HfMoC (P3m1)

The starting structure is that of Ta2C (P-3m1), with Ta replaced by equal parts of Hf and Mo in one ordered arrangement.

Structure relaxed by PBE in the program GPAW. Relaxed separately: the machine-learned potential MACE-MPA-0.

Computing times, on virtual CPUs of a shared server
Method | k-points | One run
PBE (GPAW) | 15×15×8 | 91 s on 2 CPUs
MACE-MPA-0 | n/a | under 1 s on 1 CPU
One run is the wall time to compute the 3-atom cell from scratch, at fixed geometry with those k-points, plus any analysis of its bands, orbitals and charges, which differs between methods.

The density of states is a broadened average over interpolated bands, and can be 20% or more from the value at the Fermi level itself. The formation energy's elemental references include diamond-cubic C. The Fermi velocity is from interpolated bands, which at times puts it 10 to 20% too low.

The crystal is trigonal (P3m1). Its primitive cell in extended XYZ format, in Å:
3
Lattice="3.1373 0 0 -1.5686 2.717 0 0 0 5.0057" pbc="T T T"
C 0 0 0.065
Mo 0 1.811 1.225
Hf 1.569 0.906 3.715

At 0 K, PBE finds no imaginary vibration at the zone centre.

Formation energy (eV/atom): PBE gives −0.454, MACE-MPA-0 gives −0.449
Volume per atom (Å³): PBE gives 14.22, MACE-MPA-0 gives 13.67
Bulk modulus (GPa): PBE gives 210, MACE-MPA-0 gives 213
Density of states at E_F (states/eV per atom): PBE gives 0.66
Shear modulus (GPa): PBE gives 59, MACE-MPA-0 gives 55
Debye temperature from elasticity (K): PBE gives 320, MACE-MPA-0 gives 305
Highest phonon at Γ (cm⁻¹): PBE gives 610, MACE-MPA-0 gives 477
Mean Fermi velocity (10⁵ m/s): PBE gives 2.1

It has no band gap in PBE, and the states at the Fermi level are mainly Mo d and Hf d.